Relaxed structures: LiGeN

In LiGeN, every Ge atom was replaced by Sn or Pb. Each began in the structure of LiGeN, and the atoms and the lattice relaxed within its symmetry.

LiGeN (P63mc), relaxed in r2SCAN (VASP):
{"group": "P6_3mc", "cell": {"a": 2.987, "c": 9.333}, "sites": [["Ge", "2a", 0, 0, 0.2446], ["Li", "2b", "1/3", "2/3", 0.001], ["N", "2b", "1/3", "2/3", 0.6399]]}

LiGeN (P63mc), relaxed in vdW-DF3-opt1 (Quantum ESPRESSO):
{"group": "P6_3mc", "cell": {"a": 2.995, "c": 9.288}, "sites": [["Ge", "2a", 0, 0, 0.2459], ["Li", "2b", "1/3", "2/3", 0.001], ["N", "2b", "1/3", "2/3", 0.6387]]}

LiSnN (P63mc), relaxed in vdW-DF3-opt1 (Quantum ESPRESSO):
{"group": "P6_3mc", "cell": {"a": 3.248, "c": 9.851}, "sites": [["Li", "2b", "1/3", "2/3", 0.0133], ["N", "2b", "1/3", "2/3", 0.6266], ["Sn", "2a", 0, 0, 0.2457]]}

LiPbN (P63mc), relaxed in r2SCAN (VASP):
{"group": "P6_3mc", "cell": {"a": 3.387, "c": 10.343}, "sites": [["Li", "2b", "1/3", "2/3", 0.0288], ["N", "2b", "1/3", "2/3", 0.6158], ["Pb", "2a", 0, 0, 0.2411]]}

LiPbN (P63mc), relaxed in vdW-DF3-opt1 (Quantum ESPRESSO):
{"group": "P6_3mc", "cell": {"a": 3.383, "c": 10.057}, "sites": [["Li", "2b", "1/3", "2/3", 0.0263], ["N", "2b", "1/3", "2/3", 0.6148], ["Pb", "2a", 0, 0, 0.2445]]}

LiSnN (P63mc), held on the lattice of LiGeN, relaxed in r2SCAN (VASP):
{"group": "P6_3mc", "cell": {"a": 2.987, "c": 9.334}, "sites": [["Li", "2b", "1/3", "2/3", 0.0093], ["N", "2b", "1/3", "2/3", 0.6228], ["Sn", "2a", 0, 0, 0.2535]]}

LiSnN (P63mc), held on the lattice of LiGeN, relaxed in vdW-DF3-opt1 (Quantum ESPRESSO):
{"group": "P6_3mc", "cell": {"a": 2.995, "c": 9.289}, "sites": [["Li", "2b", "1/3", "2/3", 0.0091], ["N", "2b", "1/3", "2/3", 0.6217], ["Sn", "2a", 0, 0, 0.2548]]}
